Monoclinic AuAgIn2 from first principles

The starting structure is a calculated one from the Alexandria database (agm003166294).

The geometry is from r2SCAN (500 eV cutoff) under symmetry constraints. Values from PBEsol follow a separate relaxation.

Computing times, on virtual CPUs of a shared AMD EPYC server
Method | k-points | One run
r2SCAN | 10×8×7 | 74 s on 1 CPU
PBEsol | 10×8×7 | 63 s on 1 CPU
r2SCAN+SOC | 10×8×7 | 86 s on 2 CPUs
HSE06 | 8×7×6 | 58 s on 4 CPUs
HSEsol | 8×7×6 | 1.8 min on 2 CPUs
One run is the wall time to compute the 4-atom cell from scratch, at fixed geometry with those k-points, plus any analysis of its bands, orbitals and charges, which differs between methods.

To within 0.02 Å, the relaxed crystal has the higher symmetry Amm2. In a test of crystals so near a higher symmetry, about one in twenty had stopped over 1 meV per atom short of its minimum. The plasma energy is the unscreened one, from the bands' slopes on the Fermi surface, which was sampled on a fine grid of its own, and not on the k-mesh. It is not the plasmon's energy, which is shifted by transitions between bands. Among metals that have been measured, Drude fits to optical data mostly come within 10% of such values for simple and noble metals. They are up to about 40% lower for transition metals and their compounds, and lower still for strongly correlated ones. The mean over directions is a root mean square. Spin-orbit coupling can matter with Au: in tests on metals with 5d elements, it lowered the plasma energy by 5% typically and 17% at most. The product ρλ of resistivity and mean free path follows from the Fermi surface alone, which was sampled on a fine grid of its own, and not on the k-mesh. It assumes one mean free path λ for all electrons, and gives neither ρ nor λ by itself. The smaller it is, the less resistivity a thin film's or wire's surfaces add. As a guide to real films it is rough: among metals that have been measured, fits to resistivity against thickness match it for some, and are larger for most, at times tenfold. The mean over directions is a harmonic one. Spin-orbit coupling can matter with Au: in tests on W and Pt, it raised ρλ by 10 to 25%.

The crystal is monoclinic (Pm). Its primitive cell in POSCAR format:
AuAgIn2
1.0
3.5884 0 -0.0697
0 4.3888 0
-1.6861 0 5.3752
Ag In Au
1 2 1
Direct
0.0059 0 0.0001
0.7423 0 0.4705
0.4408 0.5 0.8716
0.1776 0.5 0.3419

Method | Formation energy (eV/atom) | Volume per atom (Å³) | Drude plasma energy (mean over directions), in eV | Resistivity times mean free path, ρλ (mean over directions), in 10⁻¹⁶ Ω m²
r2SCAN | −0.142 | 21.03 | 7.52 | 11.2
PBEsol | −0.133 | 20.39 | 7.53 | 10.8

It has no band gap in r2SCAN. It has none in HSE06 or HSEsol either.

At 0 K, PBEsol finds an imaginary vibration in a supercell of 192 atoms, which may only come from too few k-points.